Crystal record: HgSiSe (Pmn21)

HgSiSe was modelled from HgGeSe (Pmn21) by replacing Ge by Si.

The geometry is from PBEsol (our DFT code, 420 eV cutoff) under symmetry constraints. Values from r2SCAN (our DFT code), SCAN+rVV10 (VASP) and the hybrid HSE06 (our DFT code) follow a separate relaxation.

Computing times, on virtual CPUs of a shared AMD EPYC server
Method | k-points | One run
PBEsol (our DFT code) | 12×6×8 | 2.4 min on 1 CPU
r2SCAN (our DFT code) | 12×6×8 | 2.5 min on 1 CPU
SCAN+rVV10 (VASP) | 12×6×8 | not given
HSE06 (our DFT code) | 11×6×8 | 92 s on 12 CPUs
RPA@r2SCAN (VASP) | n/a | not given
One run is the wall time to compute the 6-atom cell from scratch, at fixed geometry with those k-points, plus any analysis of its bands, orbitals and charges, which differs between methods. The RPA's time for a cell covers about twenty starts of its program, on the primitive cell and several k-meshes, which count as one run.

SCAN+rVV10 is the meta-GGA SCAN with nonlocal correlation for dispersion forces.

The crystal is orthorhombic (Pmn21). Its primitive cell in POSCAR format:
HgSiSe
1.0
-3.5175 0 0
0 7.0459 0
0 0 -5.3239
Si Se Hg
2 2 2
Direct
0 0.6264 0.4972
0.5 0.3736 0.9972
0 0.626 0.9689
0.5 0.374 0.4689
0 0.0622 0.9855
0.5 0.9378 0.4855

At 0 K, PBEsol finds it unstable against strain, though local-orbital PBEsol in the program CP2K finds no imaginary vibration at the zone centre. The RPA's numerical error is about 5 meV per atom in a crystal with a clear gap and 15 in one without, or at times three times that, so it doesn't resolve smaller differences. In RPA@r2SCAN (VASP), at the PBEsol geometry and so with some strain energy, this crystal's formation energy from the elements is 0.089 eV/atom.

Property | Method and value
Formation energy (eV/atom) | PBEsol gives 0.002, r2SCAN gives 0.054, SCAN+rVV10 gives 0.066, HSE06 gives 0.036
Volume per atom (Å³) | PBEsol gives 21.99, r2SCAN gives 25.49, SCAN+rVV10 gives 24.10, HSE06 gives 26.46
Highest TO phonon at Γ (cm⁻¹) | PBEsol gives 275, r2SCAN gives 303, HSE06 gives 329

It has no band gap in PBEsol. The hybrid B3PW91 in the program VASP has no result, as it relaxes the crystal to another structure. The machine-learned potential SevenNet-l3i5 has no result, as it relaxes the parent to another structure.